Relaxed structures: Ti4CoAlN2

Hydrostatic pressure was applied to Ti4CoAlN2. The atoms and the lattice relaxed at each pressure.

Ti4CoAlN2 (P-6m2), relaxed in r2SCAN (VASP):
{"group": "P-6m2", "cell": {"a": 2.951, "c": 13.058}, "sites": [["Al", "1b", 0, 0, 0.5], ["Co", "1c", "1/3", "2/3", 0], ["N", "2i", "2/3", "1/3", 0.2381], ["Ti", "2g", 0, 0, 0.1446], ["Ti", "2h", "1/3", "2/3", 0.3286]]}

Ti4CoAlN2 (P-6m2), at 1.5 GPa, relaxed in r2SCAN (VASP):
{"group": "P-6m2", "cell": {"a": 2.944, "c": 13.023}, "sites": [["Al", "1b", 0, 0, 0.5], ["Co", "1c", "1/3", "2/3", 0], ["N", "2i", "2/3", "1/3", 0.2381], ["Ti", "2g", 0, 0, 0.1445], ["Ti", "2h", "1/3", "2/3", 0.3289]]}

Ti4CoAlN2 (P-6m2), at 1.5 GPa, relaxed in PBEsol (VASP):
{"group": "P-6m2", "cell": {"a": 2.924, "c": 12.941}, "sites": [["Al", "1b", 0, 0, 0.5], ["Co", "1c", "1/3", "2/3", 0], ["N", "2i", "2/3", "1/3", 0.2381], ["Ti", "2g", 0, 0, 0.1452], ["Ti", "2h", "1/3", "2/3", 0.3279]]}

Ti4CoAlN2 (P-6m2), at 3 GPa, relaxed in r2SCAN (VASP):
{"group": "P-6m2", "cell": {"a": 2.936, "c": 12.99}, "sites": [["Al", "1b", 0, 0, 0.5], ["Co", "1c", "1/3", "2/3", 0], ["N", "2i", "2/3", "1/3", 0.2382], ["Ti", "2g", 0, 0, 0.1444], ["Ti", "2h", "1/3", "2/3", 0.3291]]}

Ti4CoAlN2 (P-6m2), at 3 GPa, relaxed in PBEsol (VASP):
{"group": "P-6m2", "cell": {"a": 2.917, "c": 12.906}, "sites": [["Al", "1b", 0, 0, 0.5], ["Co", "1c", "1/3", "2/3", 0], ["N", "2i", "2/3", "1/3", 0.2381], ["Ti", "2g", 0, 0, 0.1451], ["Ti", "2h", "1/3", "2/3", 0.3282]]}

Ti4CoAlN2 (P-6m2), at 4.5 GPa, relaxed in r2SCAN (VASP):
{"group": "P-6m2", "cell": {"a": 2.929, "c": 12.957}, "sites": [["Al", "1b", 0, 0, 0.5], ["Co", "1c", "1/3", "2/3", 0], ["N", "2i", "2/3", "1/3", 0.2382], ["Ti", "2g", 0, 0, 0.1443], ["Ti", "2h", "1/3", "2/3", 0.3294]]}

Ti4CoAlN2 (P-6m2), at 4.5 GPa, relaxed in PBEsol (VASP):
{"group": "P-6m2", "cell": {"a": 2.909, "c": 12.874}, "sites": [["Al", "1b", 0, 0, 0.5], ["Co", "1c", "1/3", "2/3", 0], ["N", "2i", "2/3", "1/3", 0.2382], ["Ti", "2g", 0, 0, 0.145], ["Ti", "2h", "1/3", "2/3", 0.3285]]}
